Relaxed structures: GaAl2AsSb2

Films of GaAl2AsSb2 with (100) faces were cut to different thicknesses. Each has the bulk's composition, and bare surfaces. Indices refer to the conventional cell of the ordered crystal (I-4m2). The in-plane lattice was held at the bulk's, and all atoms relaxed.

GaAl2AsSb2 (I-4m2), relaxed in HSE06:
{"group": "I-4m2", "cell": {"a": 4.248, "c": 17.93}, "sites": [["Al", "4e", 0, 0, 0.3254], ["As", "2d", 0, 0.5, 0.75], ["Ga", "2a", 0, 0, 0], ["Sb", "4f", 0, 0.5, 0.0869]]}

GaAl2AsSb2 (I-4m2), relaxed in r2SCAN+D3(BJ)-ATM:
{"group": "I-4m2", "cell": {"a": 4.231, "c": 17.851}, "sites": [["Al", "4e", 0, 0, 0.3253], ["As", "2d", 0, 0.5, 0.75], ["Ga", "2a", 0, 0, 0], ["Sb", "4f", 0, 0.5, 0.0868]]}

The (100) surface of GaAl2AsSb2 (I-4m2), 4.2 Å film, relaxed in HSE06:
12
Lattice="4.2477 0 0 0 17.9296 0 0 0 15.12" pbc="T T F"
Sb 0 1.788 5.986
Sb 0 7.732 6.306
As 0 13.612 6.44
Al 2.124 2.833 7.134
Al 2.124 14.57 7.293
Ga 2.124 8.772 7.442
Ga 0 17.737 7.678
Al 0 5.606 7.827
Al 0 11.797 7.986
As 2.124 4.647 8.68
Sb 2.124 16.697 8.814
Sb 2.124 10.753 9.134

The (100) surface of GaAl2AsSb2 (I-4m2), 4.2 Å film, relaxed in PBEsol:
12
Lattice="4.24 0 0 0 17.8504 0 0 0 15.12" pbc="T T F"
Sb 0 1.965 6.073
As 0 13.496 6.097
Sb 0 7.609 6.556
Al 2.12 14.428 7.003
Al 2.12 2.866 7.349
Ga 0 17.649 7.518
Ga 2.12 8.724 7.602
Al 0 11.791 7.771
Al 0 5.503 8.117
Sb 2.12 16.534 8.564
As 2.12 4.571 9.023
Sb 2.12 10.89 9.047

The (100) surface of GaAl2AsSb2 (I-4m2), 4.2 Å film, relaxed in r2SCAN:
12
Lattice="4.2477 0 0 0 17.9251 0 0 0 15.12" pbc="T T F"
Sb 0 1.792 5.993
Sb 0 7.729 6.325
As 0 13.607 6.432
Al 2.124 2.832 7.145
Al 2.124 14.566 7.271
Ga 2.124 8.768 7.45
Ga 0 17.731 7.67
Al 0 5.604 7.849
Al 0 11.794 7.975
As 2.124 4.645 8.688
Sb 2.124 16.691 8.795
Sb 2.124 10.754 9.127

The (100) surface of GaAl2AsSb2 (I-4m2), 4.2 Å film, relaxed in r2SCAN+D3(BJ)-ATM:
12
Lattice="4.2314 0 0 0 17.8506 0 0 0 15.12" pbc="T T F"
Sb 0 1.77 5.979
Sb 0 7.705 6.296
As 0 13.553 6.448
Al 2.116 2.815 7.132
Al 2.116 14.511 7.294
Ga 2.116 8.735 7.437
Ga 0 17.661 7.683
Al 0 5.585 7.826
Al 0 11.74 7.988
As 2.116 4.628 8.672
Sb 2.116 16.63 8.824
Sb 2.116 10.695 9.141

The (100) surface of GaAl2AsSb2 (I-4m2), 6.4 Å film, relaxed in HSE06:
18
Lattice="4.2477 0 0 0 17.9296 0 0 0 17.24" pbc="T T F"
Sb 0 1.572 6.188
Sb 0 7.321 6.201
As 0 13.445 6.388
Ga 2.124 8.676 6.908
Al 2.124 14.61 6.929
Al 2.124 2.904 6.951
Ga 0 0.369 8.62
As 2.124 4.701 8.62
Al 0 6.093 8.62
Sb 2.124 10.701 8.62
Al 0 12.33 8.62
Sb 2.124 16.669 8.62
Al 2.124 2.904 10.289
Ga 2.124 8.676 10.332
Al 2.124 14.61 10.311
As 0 13.445 10.852
Sb 0 7.321 11.039
Sb 0 1.572 11.052

The (100) surface of GaAl2AsSb2 (I-4m2), 6.4 Å film, relaxed in PBEsol:
18
Lattice="4.24 0 0 0 17.8504 0 0 0 17.24" pbc="T T F"
Sb 0 1.55 6.184
Sb 0 7.287 6.196
As 0 13.373 6.376
Ga 2.12 8.624 6.933
Al 2.12 2.884 6.967
Al 2.12 14.535 6.951
Ga 0 0.397 8.62
As 2.12 4.697 8.62
Al 0 6.09 8.62
Sb 2.12 10.662 8.62
Al 0 12.299 8.62
Sb 2.12 16.615 8.62
Al 2.12 2.884 10.273
Ga 2.12 8.624 10.307
Al 2.12 14.535 10.289
As 0 13.373 10.864
Sb 0 7.287 11.044
Sb 0 1.55 11.056

The (100) surface of GaAl2AsSb2 (I-4m2), 6.4 Å film, relaxed in r2SCAN:
18
Lattice="4.2477 0 0 0 17.9251 0 0 0 17.24" pbc="T T F"
Sb 0 1.572 6.186
Sb 0 7.32 6.201
As 0 13.446 6.392
Al 2.124 2.908 6.943
Ga 2.124 8.666 6.911
Al 2.124 14.61 6.92
Ga 0 0.374 8.62
As 2.124 4.695 8.62
Al 0 6.085 8.62
Sb 2.124 10.69 8.62
Al 0 12.324 8.62
Sb 2.124 16.669 8.62
Al 2.124 2.908 10.297
Ga 2.124 8.666 10.329
Al 2.124 14.61 10.32
As 0 13.446 10.848
Sb 0 7.32 11.04
Sb 0 1.572 11.054

The (100) surface of GaAl2AsSb2 (I-4m2), 6.4 Å film, relaxed in r2SCAN+D3(BJ)-ATM:
18
Lattice="4.2314 0 0 0 17.8506 0 0 0 17.24" pbc="T T F"
Sb 0 1.562 6.184
Sb 0 7.283 6.199
As 0 13.387 6.39
Al 2.116 2.899 6.941
Ga 2.116 8.63 6.911
Al 2.116 14.552 6.92
Ga 0 0.379 8.62
As 2.116 4.677 8.62
Al 0 6.062 8.62
Sb 2.116 10.645 8.62
Al 0 12.277 8.62
Sb 2.116 16.602 8.62
Al 2.116 2.899 10.299
Ga 2.116 8.63 10.329
Al 2.116 14.552 10.32
As 0 13.387 10.85
Sb 0 7.283 11.041
Sb 0 1.562 11.056

The (100) surface of GaAl2AsSb2 (I-4m2), 8.5 Å film, relaxed in HSE06:
24
Lattice="4.2477 0 0 0 17.9296 0 0 0 19.3601" pbc="T T F"
Sb 0 1.722 6.179
Sb 0 7.232 6.25
As 0 13.389 6.281
Al 2.124 14.509 6.907
Ga 2.124 8.549 7.035
Al 2.124 2.912 7.171
Ga 0 0.236 8.399
Al 0 12.198 8.434
Sb 2.124 16.579 8.534
Al 0 6.017 8.641
Sb 2.124 10.61 8.657
As 2.124 4.661 8.863
As 0 13.626 10.497
Sb 0 1.645 10.703
Al 2.124 14.982 10.719
Sb 0 7.614 10.826
Al 2.124 3.233 10.927
Ga 2.124 9.201 10.961
Al 0 11.877 12.189
Ga 0 17.513 12.325
Al 0 5.544 12.453
As 2.124 4.424 13.079
Sb 2.124 16.197 13.11
Sb 2.124 10.687 13.181

The (100) surface of GaAl2AsSb2 (I-4m2), 8.5 Å film, relaxed in PBEsol:
24
Lattice="4.24 0 0 0 17.8504 0 0 0 19.3601" pbc="T T F"
Sb 0 1.748 6.179
As 0 13.313 6.246
Sb 0 7.165 6.276
Al 2.12 14.426 6.913
Ga 2.12 8.47 7.075
Al 2.12 2.913 7.214
Ga 0 0.262 8.385
Al 0 12.139 8.404
Sb 2.12 16.53 8.501
Al 0 6.004 8.688
Sb 2.12 10.552 8.657
As 2.12 4.655 8.915
As 0 13.58 10.445
Sb 0 1.627 10.703
Al 2.12 14.929 10.672
Sb 0 7.605 10.859
Al 2.12 3.214 10.956
Ga 2.12 9.187 10.975
Al 0 11.838 12.146
Ga 0 17.395 12.285
Al 0 5.5 12.447
As 2.12 4.388 13.114
Sb 2.12 16.09 13.085
Sb 2.12 10.673 13.181

The (100) surface of GaAl2AsSb2 (I-4m2), 8.5 Å film, relaxed in r2SCAN:
24
Lattice="4.2477 0 0 0 17.9251 0 0 0 19.3601" pbc="T T F"
Sb 0 1.729 6.183
Sb 0 7.218 6.263
As 0 13.388 6.278
Al 2.124 14.51 6.882
Ga 2.124 8.534 7.035
Al 2.124 2.927 7.164
Ga 0 0.243 8.404
Al 0 12.191 8.425
Sb 2.124 16.581 8.513
Sb 2.124 10.599 8.643
Al 0 6.012 8.663
As 2.124 4.656 8.872
As 0 13.619 10.488
Sb 0 1.636 10.717
Al 2.124 14.975 10.697
Sb 0 7.619 10.847
Al 2.124 3.229 10.935
Ga 2.124 9.206 10.956
Al 0 11.889 12.196
Ga 0 17.496 12.325
Al 0 5.547 12.478
As 2.124 4.425 13.082
Sb 2.124 16.181 13.097
Sb 2.124 10.692 13.177

The (100) surface of GaAl2AsSb2 (I-4m2), 8.5 Å film, relaxed in r2SCAN+D3(BJ)-ATM:
24
Lattice="4.2314 0 0 0 17.8506 0 0 0 19.3601" pbc="T T F"
Sb 0 1.72 6.183
Sb 0 7.181 6.261
As 0 13.331 6.277
Al 2.116 14.452 6.886
Ga 2.116 8.496 7.039
Al 2.116 2.916 7.167
Ga 0 0.246 8.405
Al 0 12.143 8.424
Sb 2.116 16.514 8.521
Sb 2.116 10.554 8.647
Al 0 5.989 8.661
As 2.116 4.637 8.877
As 0 13.563 10.483
Sb 0 1.629 10.713
Al 2.116 14.914 10.699
Sb 0 7.588 10.839
Al 2.116 3.217 10.936
Ga 2.116 9.171 10.955
Al 0 11.841 12.193
Ga 0 17.421 12.321
Al 0 5.527 12.474
As 2.116 4.406 13.083
Sb 2.116 16.107 13.099
Sb 2.116 10.645 13.177

The (100) surface of GaAl2AsSb2 (I-4m2), 10.6 Å film, relaxed in HSE06:
30
Lattice="4.2477 0 0 0 17.9296 0 0 0 21.4801" pbc="T T F"
Sb 0 1.555 6.181
Sb 0 7.296 6.175
As 0 13.351 6.431
Ga 2.124 8.601 6.966
Al 2.124 14.486 6.982
Al 2.124 2.796 7.086
Ga 0 0.202 8.495
Al 0 5.981 8.515
Sb 2.124 10.626 8.627
Al 0 12.214 8.621
Sb 2.124 16.555 8.585
As 2.124 4.636 8.677
Sb 0 1.659 10.74
Al 2.124 3.257 10.74
Sb 0 7.466 10.74
Ga 2.124 9.031 10.74
As 0 13.564 10.74
Al 2.124 14.955 10.74
As 2.124 4.636 12.803
Sb 2.124 10.626 12.853
Al 0 12.214 12.859
Sb 2.124 16.555 12.895
Ga 0 0.202 12.985
Al 0 5.981 12.965
Al 2.124 2.796 14.394
Ga 2.124 8.601 14.515
Al 2.124 14.486 14.498
As 0 13.351 15.049
Sb 0 1.555 15.299
Sb 0 7.296 15.305

The (100) surface of GaAl2AsSb2 (I-4m2), 10.6 Å film, relaxed in PBEsol:
30
Lattice="4.24 0 0 0 17.8504 0 0 0 21.4801" pbc="T T F"
Sb 0 1.528 6.183
Sb 0 7.27 6.177
As 0 13.274 6.43
Ga 2.12 8.55 7
Al 2.12 14.404 7.013
Al 2.12 2.76 7.116
Ga 0 0.216 8.505
Al 0 5.965 8.514
Sb 2.12 10.583 8.636
Al 0 12.17 8.631
Sb 2.12 16.497 8.587
As 2.12 4.627 8.675
Sb 0 1.66 10.74
Al 2.12 3.259 10.74
Sb 0 7.435 10.74
Ga 2.12 8.988 10.74
As 0 13.515 10.74
Al 2.12 14.898 10.74
As 2.12 4.627 12.805
Sb 2.12 10.583 12.844
Al 0 12.17 12.849
Sb 2.12 16.497 12.893
Ga 0 0.216 12.975
Al 0 5.965 12.966
Al 2.12 2.76 14.364
Ga 2.12 8.55 14.481
Al 2.12 14.404 14.467
As 0 13.274 15.05
Sb 0 1.528 15.297
Sb 0 7.27 15.303

The (100) surface of GaAl2AsSb2 (I-4m2), 10.6 Å film, relaxed in r2SCAN:
30
Lattice="4.2477 0 0 0 17.9251 0 0 0 21.4801" pbc="T T F"
Sb 0 1.552 6.179
Sb 0 7.298 6.175
As 0 13.35 6.437
Ga 2.124 8.594 6.967
Al 2.124 14.484 6.971
Al 2.124 2.801 7.075
Ga 0 0.206 8.497
Al 0 5.976 8.515
Sb 2.124 10.617 8.626
Al 0 12.209 8.624
Sb 2.124 16.555 8.578
As 2.124 4.632 8.674
Sb 0 1.658 10.74
Al 2.124 3.258 10.74
Sb 0 7.464 10.74
Ga 2.124 9.025 10.74
As 0 13.562 10.74
Al 2.124 14.953 10.74
As 2.124 4.632 12.806
Sb 2.124 10.617 12.854
Al 0 12.209 12.856
Sb 2.124 16.555 12.902
Ga 0 0.206 12.983
Al 0 5.976 12.965
Al 2.124 2.801 14.405
Ga 2.124 8.594 14.513
Al 2.124 14.484 14.509
As 0 13.35 15.043
Sb 0 1.552 15.301
Sb 0 7.298 15.305

The (100) surface of GaAl2AsSb2 (I-4m2), 10.6 Å film, relaxed in r2SCAN+D3(BJ)-ATM:
30
Lattice="4.2314 0 0 0 17.8506 0 0 0 21.4801" pbc="T T F"
Sb 0 1.541 6.184
Sb 0 7.262 6.18
As 0 13.291 6.44
Ga 2.116 8.558 6.975
Al 2.116 14.425 6.976
Al 2.116 2.789 7.083
Ga 0 0.208 8.503
Al 0 5.952 8.52
Sb 2.116 10.573 8.634
Al 0 12.162 8.629
Sb 2.116 16.487 8.586
As 2.116 4.614 8.68
Sb 0 1.653 10.74
Al 2.116 3.247 10.74
Sb 0 7.432 10.74
Ga 2.116 8.988 10.74
As 0 13.508 10.74
Al 2.116 14.892 10.74
As 2.116 4.614 12.8
Sb 2.116 10.573 12.847
Al 0 12.162 12.851
Sb 2.116 16.487 12.894
Ga 0 0.208 12.977
Al 0 5.952 12.96
Al 2.116 2.789 14.397
Ga 2.116 8.558 14.505
Al 2.116 14.425 14.504
As 0 13.291 15.04
Sb 0 1.541 15.297
Sb 0 7.262 15.3
